Crystal record: Rb2SrOsO6 (Fm-3m)

This crystal was built from K2SrOsO6 (Fm-3m) by replacing K by Rb.

How was it computed?
We optimised the atoms and lattice with plane-wave PBEsol in VASP, keeping the symmetry. For comparison we relaxed it with the hybrid HSE06 (VASP), the machine-learned potential MACE-MPA-0 and r2SCAN (VASP).

Computing times, on virtual CPUs of a shared Intel Xeon server
Method | k-points | One run
PBEsol (VASP) | 6×6×6 | 74 s on 1 CPU
r2SCAN (VASP) | 6×6×6 | 3.1 min on 1 CPU
DD-RSH-CAM (VASP) | 3×3×3 | 8.4 min on 2 CPUs
HSE06 (VASP) | 3×3×3 | 4.3 min on 16 CPUs
MACE-MPA-0 | n/a | under 1 s on 1 CPU
One run is the wall time to compute the 10-atom cell from scratch, at fixed geometry with those k-points, plus any analysis of its bands, orbitals and charges, which differs between methods. One run of DD-RSH-CAM (VASP) leaves out the run for its permittivity. Semilocal runs correct the energies, forces and stresses of HSE06 (VASP) for a coarse k-mesh, and a single run's time leaves them out.

Spin-orbit coupling is left out of the properties listed below, though the crystal holds Os. The HSE06 k-mesh is coarse, which can put its gap about 0.05 eV off.

Where are the atoms?
The crystal is cubic, Fm-3m (No. 225), with a = 8.618 Å. Its sites are O 24e (0, 0, 0.284); Rb 8c (1/4, 1/4, 1/4); Sr 4a (0, 0, 0); Os 4b (0, 0, 1/2). Sr has 6 O at 2.45 Å; Os has 6 O at 1.86 Å.

What is known of its stability?
At 0 K, PBEsol finds no imaginary vibration at the zone centre.

What does the calculation predict?
Property | PBEsol | HSE06 | MACE-MPA-0 | r2SCAN
Band gap (eV) | 0.95 | 2.11 | n/a | 1.21
Formation energy (eV/atom) | −1.734 | −1.537 | −1.800 | −1.825
Volume per atom (Å³) | 16.00 | 16.23 | 16.78 | 16.19
Bulk modulus (GPa) | 79 | n/a | 64 | 80
Harmonic-mean electron mass (m_e) | 0.781 | 0.843 | n/a | 0.870
Shear modulus (GPa) | 40 | n/a | 30 | 43
Debye temperature from elasticity (K) | 351 | n/a | 305 | 362
Highest TO phonon at Γ (cm⁻¹) | 832 | n/a | 780 | 839

In PBEsol the gap is nearly direct; the valence edge is mainly O p; the conduction edge is mainly Os d and O p. In Quantum ESPRESSO, PBEsol gives a band gap of 1.04 eV. The hybrid DD-RSH-CAM in the program VASP disagrees on the band gap, giving 2.86 eV.